Relaxed structures: Sc3InGa2N6

In Sc3InGa2N6, one N atom in 24 (site 5 of 6) was replaced by O or S. All runs used one cell of 48 atoms, in which the atoms and the lattice relaxed.

O substituting for N (site 5 of 6) in Sc3InGa2N6 (P3m1), 1 in 24, relaxed in r2SCAN:
{"group": "P3m1", "cell": {"a": 6.298, "c": 15.256}, "sites": [["Ga", "1b", "1/3", "2/3", 0.1651], ["Ga", "1b", "1/3", "2/3", 0.6716], ["Ga", "3d", 0.3335, 0.1667, 0.6717], ["Ga", "3d", 0.3465, 0.1732, 0.16], ["In", "1a", 0, 0, 0.5023], ["In", "3d", 0.5003, 0.0006, 0.5024], ["N", "1a", 0, 0, 0.7466], ["N", "1b", "1/3", "2/3", 0.4088], ["N", "1b", "1/3", "2/3", 0.9186], ["N", "1c", "2/3", "1/3", 0.0876], ["N", "1c", "2/3", "1/3", 0.5929], ["N", "3d", 0.0001, 0.5, 0.7467], ["N", "3d", 0.1647, 0.3293, 0.0923], ["N", "3d", 0.1669, 0.3338, 0.5926], ["N", "3d", 0.3326, 0.1663, 0.4098], ["N", "3d", 0.3333, 0.1667, 0.9183], ["N", "3d", 0.5008, 0.0016, 0.2431], ["O", "1a", 0, 0, 0.2517], ["Sc", "1a", 0, 0, 0.0023], ["Sc", "1c", "2/3", "1/3", 0.3273], ["Sc", "1c", "2/3", "1/3", 0.832], ["Sc", "3d", 0.0011, 0.5005, 0.0006], ["Sc", "3d", 0.1664, 0.3329, 0.8321], ["Sc", "3d", 0.168, 0.3361, 0.3283]]}

O substituting for N (site 5 of 6) in Sc3InGa2N6 (P3m1), 1 in 24, relaxed in PBEsol:
{"group": "P3m1", "cell": {"a": 6.279, "c": 15.183}, "sites": [["Ga", "1b", "1/3", "2/3", 0.1649], ["Ga", "1b", "1/3", "2/3", 0.6722], ["Ga", "3d", 0.3335, 0.1667, 0.6723], ["Ga", "3d", 0.346, 0.173, 0.1599], ["In", "1a", 0, 0, 0.5019], ["In", "3d", 0.5003, 0.0006, 0.502], ["N", "1a", 0, 0, 0.7475], ["N", "1b", "1/3", "2/3", 0.4078], ["N", "1b", "1/3", "2/3", 0.9188], ["N", "1c", "2/3", "1/3", 0.0868], ["N", "1c", "2/3", "1/3", 0.5933], ["N", "3d", 0.0001, 0.5001, 0.7477], ["N", "3d", 0.1647, 0.3295, 0.0916], ["N", "3d", 0.1669, 0.3338, 0.5929], ["N", "3d", 0.3326, 0.1663, 0.4088], ["N", "3d", 0.3333, 0.1667, 0.9185], ["N", "3d", 0.5008, 0.0015, 0.2432], ["O", "1a", 0, 0, 0.2513], ["Sc", "1a", 0, 0, 0.0021], ["Sc", "1c", "2/3", "1/3", 0.3269], ["Sc", "1c", "2/3", "1/3", 0.8325], ["Sc", "3d", 0.0011, 0.5005, 0.0007], ["Sc", "3d", 0.1665, 0.3329, 0.8326], ["Sc", "3d", 0.1681, 0.3362, 0.3279]]}

S substituting for N (site 5 of 6) in Sc3InGa2N6 (P3m1), 1 in 24, relaxed in r2SCAN:
{"group": "P3m1", "cell": {"a": 6.344, "c": 15.393}, "sites": [["Ga", "1b", "1/3", "2/3", 0.1655], ["Ga", "1b", "1/3", "2/3", 0.6729], ["Ga", "3d", 0.3328, 0.1664, 0.6735], ["Ga", "3d", 0.3572, 0.1786, 0.1562], ["In", "1a", 0, 0, 0.5044], ["In", "3d", 0.5021, 0.0042, 0.5064], ["N", "1a", 0, 0, 0.7463], ["N", "1b", "1/3", "2/3", 0.4149], ["N", "1b", "1/3", "2/3", 0.9155], ["N", "1c", "2/3", "1/3", 0.0858], ["N", "1c", "2/3", "1/3", 0.595], ["N", "3d", 0.0001, 0.5, 0.7464], ["N", "3d", 0.0006, 0.5003, 0.244], ["N", "3d", 0.1668, 0.3336, 0.5936], ["N", "3d", 0.1681, 0.3363, 0.086], ["N", "3d", 0.3334, 0.1667, 0.9162], ["N", "3d", 0.334, 0.167, 0.4124], ["S", "1a", 0, 0, 0.2388], ["Sc", "1a", 0, 0, 0.001], ["Sc", "1c", "2/3", "1/3", 0.3242], ["Sc", "1c", "2/3", "1/3", 0.8322], ["Sc", "3d", 0.0052, 0.5026, 0.9981], ["Sc", "3d", 0.1663, 0.3326, 0.8316], ["Sc", "3d", 0.1743, 0.3487, 0.3368]]}

S substituting for N (site 5 of 6) in Sc3InGa2N6 (P3m1), 1 in 24, relaxed in PBEsol:
{"group": "P3m1", "cell": {"a": 6.322, "c": 15.32}, "sites": [["Ga", "1b", "1/3", "2/3", 0.1657], ["Ga", "1b", "1/3", "2/3", 0.6735], ["Ga", "3d", 0.3328, 0.1664, 0.6741], ["Ga", "3d", 0.3568, 0.1784, 0.1557], ["In", "1a", 0, 0, 0.504], ["In", "3d", 0.5022, 0.0043, 0.506], ["N", "1a", 0, 0, 0.7473], ["N", "1b", "1/3", "2/3", 0.4143], ["N", "1b", "1/3", "2/3", 0.9156], ["N", "1c", "2/3", "1/3", 0.0846], ["N", "1c", "2/3", "1/3", 0.5956], ["N", "3d", 0.0001, 0.5001, 0.7473], ["N", "3d", 0.0009, 0.5004, 0.2441], ["N", "3d", 0.1668, 0.3335, 0.594], ["N", "3d", 0.168, 0.3361, 0.0854], ["N", "3d", 0.3333, 0.1667, 0.9163], ["N", "3d", 0.3341, 0.1671, 0.4114], ["S", "1a", 0, 0, 0.2388], ["Sc", "1a", 0, 0, 0.0008], ["Sc", "1c", "2/3", "1/3", 0.3234], ["Sc", "1c", "2/3", "1/3", 0.8326], ["Sc", "3d", 0.0052, 0.5026, 0.9981], ["Sc", "3d", 0.1663, 0.3326, 0.832], ["Sc", "3d", 0.1742, 0.3484, 0.3367]]}
